Monoclinic Zn3AsClI2 from first principles

The starting structure is a calculated one, made by putting other elements into a structure from the Materials Project or the Crystallography Open Database and relaxing it with the learned potential PET-OMat.

r2SCAN: meta-GGA DFT (our DFT code), gave the structure
HSE06: hybrid DFT (our DFT code), at the r2SCAN geometry
PBEsol: plane-wave DFT (our DFT code), relaxed for itself

Computing times, on virtual CPUs of a shared AMD EPYC server
Method | k-points | One run
r2SCAN (our DFT code) | 4×7×4 | 96 s on 1 CPU
PBEsol (our DFT code) | 4×7×4 | 61 s on 1 CPU
GLLB-SC (GPAW) | 4×7×4 | not given
HSE06 (our DFT code) | 2×4×2 | 66 s on 1 CPU
Hartree-Fock (our DFT code) | 2×4×2 | 2.3 min on 1 CPU
One run is the wall time to compute the 7-atom cell from scratch, at fixed geometry with those k-points, plus any analysis of its bands, orbitals and charges, which differs between methods.

Spin-orbit coupling is left out of the properties listed below, though the crystal holds I. The formation energy's elemental references include the I2 molecule.

The crystal is monoclinic (Pm). Its primitive cell in POSCAR format:
Zn3AsClI2
1.0
6.9771 0 0.0287
0 4.1512 0
-0.0296 0 6.9872
Cl Zn As I
1 3 1 2
Direct
0.1927 0.5 0.0905
0.0011 0 0.9996
0.7251 0 0.4749
0.5508 0.5 0.0434
0.6896 0 0.137
0.0645 0 0.63
0.5375 0.5 0.6396

Property | r2SCAN | HSE06 | PBEsol
Band gap (eV) | 1.58 | 2.09 | 1.05
Formation energy (eV/atom) | −0.727 | n/a | −0.594
Volume per atom (Å³) | 28.91 | n/a | 28.10
Bulk modulus (GPa) | n/a | n/a | 30
Harmonic-mean electron mass (m_e) | 0.211 | n/a | 0.172
Harmonic-mean hole mass (m_e) | 0.33 | n/a | 0.28

In r2SCAN the gap is direct. Hartree-Fock typically makes a semiconductor's gap 5.9 eV too wide. Hartree-Fock in our DFT code disagrees on the band gap, giving 8.09 eV. TM in the program VASP has no result, as its relaxation didn't settle in 14 steps.

At 0 K, r2SCAN finds no imaginary vibration at the zone centre.